Crystal record: Nb3MoAl4 (I4mm)

This crystal was modelled from MoAl (P4/nmm) by replacing 75% of the Mo by Nb in an ordered pattern.

Our DFT code relaxed the cell in r2SCAN, with our DFT code's soft PAW datasets, plane waves to 500 eV, Gaussian smearing of 0.1 eV. A copy was also relaxed with the hybrid HSE06 (our DFT code), the machine-learned potential SevenNet-l3i5 and TM (VASP).

Computing times, on virtual CPUs of a shared Intel Xeon server
Method | k-points | One run
r2SCAN (our DFT code) | 8×8×8 | 1.7 min on 1 CPU
TM (VASP) | 8×8×8 | not given
r2SCAN+SOC (our DFT code) | 8×8×8 | 2.3 min on 2 CPUs
HSE06 (our DFT code) | 7×7×7 | 2 min on 6 CPUs
SevenNet-l3i5 | n/a | 1.1 s on 1 CPU
One run is the wall time to compute the 8-atom cell from scratch, at fixed geometry with those k-points, plus any analysis of its bands, orbitals and charges, which differs between methods.

HSE06 tends to make a metal's bands too wide and its moments too large, so a GGA is often nearer to measurement. TM is Tao and Mo's meta-GGA, which comes from an expansion of the density matrix. The density of states is a broadened average over interpolated bands, and can be 20% or more from the value at the Fermi level itself.

Property | Method and value
Formation energy (eV/atom) | r2SCAN gives −0.198, HSE06 gives −0.229, SevenNet-l3i5 gives −0.258, TM gives −0.171
Volume per atom (Å³) | r2SCAN gives 16.75, HSE06 gives 16.72, SevenNet-l3i5 gives 16.60, TM gives 16.55
Bulk modulus (GPa) | r2SCAN gives 145, HSE06 gives 148, SevenNet-l3i5 gives 146
Density of states within 0.4 eV of E_F (states/eV per atom) | r2SCAN gives 0.65, HSE06 gives 0.47, TM gives 0.71
Shear modulus (GPa) | r2SCAN gives 66, SevenNet-l3i5 gives 46
Debye temperature from elasticity (K) | r2SCAN gives 432, SevenNet-l3i5 gives 362

It has no band gap in r2SCAN, and the states at the Fermi level are mainly Nb d and Al p. It has none in HSE06 either.

At 0 K, PBEsol in our DFT code finds no imaginary vibration at the zone centre. Its r2SCAN energy of mixing from MoAl and NbAl in the P4/nmm structure is +7 meV/atom.

The crystal is tetragonal (I4mm). Its primitive cell in extended XYZ format, in Å:
8
Lattice="-3.3838 3.3838 0 -3.3838 -3.3838 0 3.3838 0 5.8515" pbc="T T T"
Al 1.692 0 3.644
Al -1.692 0 3.644
Al -3.384 -1.692 2.223
Al -3.384 1.692 2.253
Nb -5.076 0 0.628
Nb -1.692 0 0.628
Nb 0 1.692 5.204
Mo 0 -1.692 5.182